YGaSe2 (R-3m)

The starting structure is a calculated one from the Alexandria database (agm002276124).

Structure relaxed by HSE06 in the program VASP. Also run on that structure: SCAN (GPAW). Relaxed separately: r2SCAN (VASP) and the machine-learned potential PET-OMat-S.

Computing times, on virtual CPUs of a shared Intel Xeon server
Method | k-points | One run
HSE06 (VASP) | 5×5×5 | not given
r2SCAN (VASP) | 8×8×8 | not given
SCAN (GPAW) | 8×8×8 | 6.3 min on 2 CPUs
TASK (GPAW) | 8×8×8 | 3.6 min on 2 CPUs
r2SCAN50 (VASP) | 5×5×5 | not given
PET-OMat-S | n/a | under 1 s on 1 CPU
One run is the wall time to compute the 4-atom cell from scratch, at fixed geometry with those k-points, plus any analysis of its bands, orbitals and charges, which differs between methods. Semilocal runs correct the energies, forces and stresses of HSE06 (VASP) for a coarse k-mesh, and a single run's time leaves them out.

The crystal is trigonal (R-3m). Its primitive cell in POSCAR format:
YGaSe2
1.0
2.0562 3.5615 0
-2.0562 3.5615 0
0 -2.3743 7.274
Ga Se Y
1 2 1
Direct
0.5 0.5 0.5
0.2595 0.2595 0.7786
0.7405 0.7405 0.2214
0 0 0

Y has 6 Se at 2.87 Å; Ga has 6 Se at 3.12 Å.

Property | Method and value
Band gap (eV) | HSE06 gives 1.14, r2SCAN gives 0.79, SCAN gives 0.93
Formation energy (eV/atom) | HSE06 gives −1.434, r2SCAN gives −1.425, PET-OMat-S gives −1.274
Volume per atom (Å³) | HSE06 gives 26.63, r2SCAN gives 26.54, PET-OMat-S gives 26.89
Bulk modulus (GPa) | PET-OMat-S gives 38
Harmonic-mean electron mass (m_e) | r2SCAN gives 0.570
Harmonic-mean hole mass (m_e) | r2SCAN gives 0.21
Shear modulus (GPa) | PET-OMat-S gives 24
Debye temperature from elasticity (K) | PET-OMat-S gives 245
Highest TO phonon at Γ (cm⁻¹) | r2SCAN gives 204, PET-OMat-S gives 196

In HSE06 the gap is indirect. r2SCAN50 typically makes a semiconductor's gap 2.2 eV too wide. The hybrid r2SCAN50 in the program VASP disagrees on the band gap, giving 3.19 eV. LDA in the program Quantum ESPRESSO disagrees on the band gap, giving 0.00 eV.

At 0 K, PBEsol in the program VASP finds no imaginary vibration at the zone centre.